Orthorhombic CrPO2S2 from first principles

This crystal was derived from CrVO2S2 (Cmmm; itself made from CrO2 by substitution) by replacing V by P.

Method
We optimised the atoms and lattice with plane-wave PBE in VASP, keeping the symmetry. For comparison we relaxed it with the machine-learned potential MACE-MPA-0.

Computing times, on virtual CPUs of a shared server
Method | k-points | One run
PBE (VASP) | 8×8×13 | 6.4 min on 2 CPUs
MACE-MPA-0 | n/a | under 1 s on 1 CPU
One run is the wall time to compute the 6-atom cell from scratch, at fixed geometry with those k-points, plus any analysis of its bands, orbitals and charges, which differs between methods.

The density of states is a broadened average over interpolated bands, and can be 20% or more from the value at the Fermi level itself. The formation energy's elemental references include orthorhombic P and the S8 molecule. Bulk CrPO2S2 was computed with parallel spins. At its relaxed geometry under PBE, the lower of two antiparallel starts ends within 15 meV per magnetic atom, so the true order is left open.

Structure
The crystal is orthorhombic (Cmmm). Its primitive cell in fractional coordinates:
a, b, c = 5.016, 5.016, 3.2 Å; α, β, γ = 90°, 90°, 106.35°
O 0.2914 0.2914 0.5
O 0.7086 0.7086 0.5
S 0.8094 0.1906 0
S 0.1906 0.8094 0
P 0 0 0.5
Cr 0.5 0.5 0

Properties
Formation energy (eV/atom): PBE gives −0.779
Spin moment per atom (μB): PBE gives 0.51
Volume per atom (Å³): PBE gives 12.87, MACE-MPA-0 gives 13.20
Bulk modulus (GPa): MACE-MPA-0 gives 131
Density of states at E_F (states/eV per atom): PBE gives 0.32

It has no band gap in PBE, and the states at the Fermi level are mainly S p and Cr d.

Stability
At 0 K, MACE-MPA-0 finds no imaginary vibration in a supercell of 48 atoms.